Cs2TaNbO6 (Fm-3m)

Cs2TaNbO6 was modelled from K2TaNbO6 (Fm-3m) by replacing K by Cs.

We optimised the atoms and lattice with plane-wave PBEsol in VASP, keeping the symmetry. We then ran the hybrid PBE0@PBE (GPAW) on the result. For comparison we relaxed it with the machine-learned potential MACE-MPA-0 and LAK (VASP).

Computing times, on virtual CPUs of a shared server
Method | k-points | One run
PBEsol (VASP) | 5×5×5 | not given
LAK (VASP) | 5×5×5 | not given
PBE0@PBE (GPAW) | 3×3×3 | 97 s on 4 CPUs
MACE-MPA-0 | n/a | under 1 s on 1 CPU
One run is the wall time to compute the 10-atom cell from scratch, at fixed geometry with those k-points, plus any analysis of its bands, orbitals and charges, which differs between methods.

A machine-learned potential finds that this structure, once disturbed, distorts and gains at least 155 meV per atom.

data_Cs2TaNbO6
_symmetry_space_group_name_H-M 'Fm-3m'
_symmetry_Int_Tables_number 225
_cell_length_a 8.197
_cell_length_b 8.197
_cell_length_c 8.197
_cell_angle_alpha 90
_cell_angle_beta 90
_cell_angle_gamma 90
loop_
_atom_site_label
_atom_site_fract_x
_atom_site_fract_y
_atom_site_fract_z
O1 0 0 0.2501
Cs1 0.25 0.25 0.25
Nb1 0 0 0
Ta1 0 0 0.5

Ta has 6 O at 2.05 Å; Nb has 6 O at 2.05 Å.

Property | Method and value
Band gap (eV) | PBEsol gives 1.52, PBE0@PBE gives 3.94, LAK gives 2.03
Formation energy (eV/atom) | PBEsol gives −2.463, MACE-MPA-0 gives −2.435, LAK gives −2.629
Volume per atom (Å³) | PBEsol gives 13.77, MACE-MPA-0 gives 14.44, LAK gives 14.36
Bulk modulus (GPa) | PBEsol gives 187, MACE-MPA-0 gives 166
Harmonic-mean electron mass (m_e) | PBEsol gives 0.385, LAK gives 0.467
Long-wavelength refractive index | PBEsol gives 2.65
Shear modulus (GPa) | PBEsol gives 122, MACE-MPA-0 gives 106

In PBEsol the gap is direct; the valence edge is mainly O p; the conduction edge is mainly Nb d and Ta d.

At 0 K, PBEsol finds it unstable, with imaginary vibration at the zone centre (down to 286i cm⁻¹).